Relaxed structures: Cu2Co2PtNi

In Cu2Co2PtNi, a fraction x of the Ni atoms was replaced by Mn. Every composition used one cell of 12 atoms with 2 of these sites, and the atoms and the lattice relaxed.

Cu2Co2PtNi (P4/mmm), spin-polarized, relaxed in SOGGA11 (VASP):
{"group": "P4/mmm", "cell": {"a": 2.64, "c": 10.974}, "sites": [["Co", "2h", 0.5, 0.5, 0.1725], ["Cu", "2g", 0, 0, 0.3387], ["Ni", "1d", 0.5, 0.5, 0.5], ["Pt", "1a", 0, 0, 0]]}

Cu2Co2PtNi (P4/mmm), spin-polarized, relaxed in HSE06 (our DFT code):
{"group": "P4/mmm", "cell": {"a": 2.676, "c": 10.858}, "sites": [["Co", "2h", 0.5, 0.5, 0.1745], ["Cu", "2g", 0, 0, 0.343], ["Ni", "1d", 0.5, 0.5, 0.5], ["Pt", "1a", 0, 0, 0]]}

Cu4Co4Pt2MnNi (I4/mmm), spin-polarized, relaxed in PBEsol (our DFT code):
{"group": "I4/mmm", "cell": {"a": 3.658, "c": 21.256}, "sites": [["Co", "4e", 0, 0, 0.1615], ["Co", "4e", 0, 0, 0.3372], ["Cu", "8g", 0, 0.5, 0.0818], ["Mn", "2b", 0, 0, 0.5], ["Ni", "2a", 0, 0, 0], ["Pt", "4d", 0, 0.5, 0.25]]}

Cu4Co4Pt2MnNi (I4/mmm), spin-polarized, relaxed in SOGGA11 (VASP):
{"group": "I4/mmm", "cell": {"a": 3.733, "c": 22.408}, "sites": [["Co", "4e", 0, 0, 0.165], ["Co", "4e", 0, 0, 0.3337], ["Cu", "8g", 0, 0.5, 0.0838], ["Mn", "2b", 0, 0, 0.5], ["Ni", "2a", 0, 0, 0], ["Pt", "4d", 0, 0.5, 0.25]]}

Cu4Co4Pt2MnNi (I4/mmm), spin-polarized, relaxed in HSE06 (our DFT code):
{"group": "I4/mmm", "cell": {"a": 3.747, "c": 22.49}, "sites": [["Co", "4e", 0, 0, 0.1647], ["Co", "4e", 0, 0, 0.3348], ["Cu", "8g", 0, 0.5, 0.0823], ["Mn", "2b", 0, 0, 0.5], ["Ni", "2a", 0, 0, 0], ["Pt", "4d", 0, 0.5, 0.25]]}

Cu2Co2PtMn (P4/mmm), spin-polarized, relaxed in r2SCAN (our DFT code):
{"group": "P4/mmm", "cell": {"a": 2.639, "c": 10.867}, "sites": [["Co", "2h", 0.5, 0.5, 0.173], ["Cu", "2g", 0, 0, 0.3323], ["Mn", "1d", 0.5, 0.5, 0.5], ["Pt", "1a", 0, 0, 0]]}

Cu2Co2PtMn (P4/mmm), spin-polarized, relaxed in PBEsol (our DFT code):
{"group": "P4/mmm", "cell": {"a": 2.613, "c": 10.561}, "sites": [["Co", "2h", 0.5, 0.5, 0.1748], ["Cu", "2g", 0, 0, 0.3337], ["Mn", "1d", 0.5, 0.5, 0.5], ["Pt", "1a", 0, 0, 0]]}
